Crystal record: BaCe4Y4 (I4/mmm)

This crystal was modelled from BaSr4Ca4 (I4/mmm) by replacing Ca by Y, then replacing Sr by Eu, then replacing Eu by Ce.

Method
PBEsol: plane-wave DFT (our DFT code), gave the structure
HSE06: hybrid DFT (our DFT code), relaxed for itself
SevenNet-0: machine-learned potential, relaxed for itself
r2SCAN: meta-GGA DFT (our DFT code), relaxed for itself

Computing times, on virtual CPUs of a shared AMD EPYC server
Method | k-points | One run
PBEsol (our DFT code) | 6×6×6 | 20 s on 1 CPU
r2SCAN (our DFT code) | 6×6×6 | 1.7 min on 1 CPU
MS1 (VASP) | 6×6×6 | not given
HSE06 (our DFT code) | 6×6×6 | 5 min on 16 CPUs
SevenNet-0 | n/a | under 1 s on 1 CPU
One run is the wall time to compute the 9-atom cell from scratch, at fixed geometry with those k-points, plus any analysis of its bands, orbitals and charges, which differs between methods.

PBEsol: Without U the 4f levels lie too near the Fermi level. HSE06: An open 4f shell can settle in one of several states, which need not be the lowest. r2SCAN: Without U the 4f levels lie too near the Fermi level. HSE06 tends to make a metal's bands too wide and its moments too large, so a GGA is often nearer to measurement. The density of states is a broadened average over interpolated bands, and can be 20% or more from the value at the Fermi level itself.

Structure
The crystal is tetragonal, I4/mmm (No. 139), with a = 10.492 Å, c = 4.926 Å. Its sites are Y 8h (0.3263, 0.3263, 0); Ce 8i (0, 0.3492, 0); Ba 2a (0, 0, 0).

Stability
At 0 K, PBEsol finds no imaginary vibration at the zone centre, though SevenNet-0 finds it unstable, with imaginary vibration at the zone centre (down to 31i cm⁻¹). In PBEsol it is unstable against its elements.

Properties
Property | PBEsol | HSE06 | SevenNet-0 | r2SCAN
Formation energy (eV/atom) | 0.202 | 0.219 | 0.140 | 0.218
Volume per atom (Å³) | 30.13 | 33.58 | 33.47 | 32.58
Bulk modulus (GPa) | 34 | n/a | n/a | 30
Density of states at E_F (states/eV per atom) | 2.49 | 1.58 | n/a | 2.11
Shear modulus (GPa) | 21 | n/a | n/a | 19
Debye temperature from elasticity (K) | 191 | n/a | n/a | 184
Highest phonon at Γ (cm⁻¹) | 136 | n/a | 117 | 134

It has no band gap in PBEsol, and the states at the Fermi level are mainly Ce f. It has none in HSE06 either.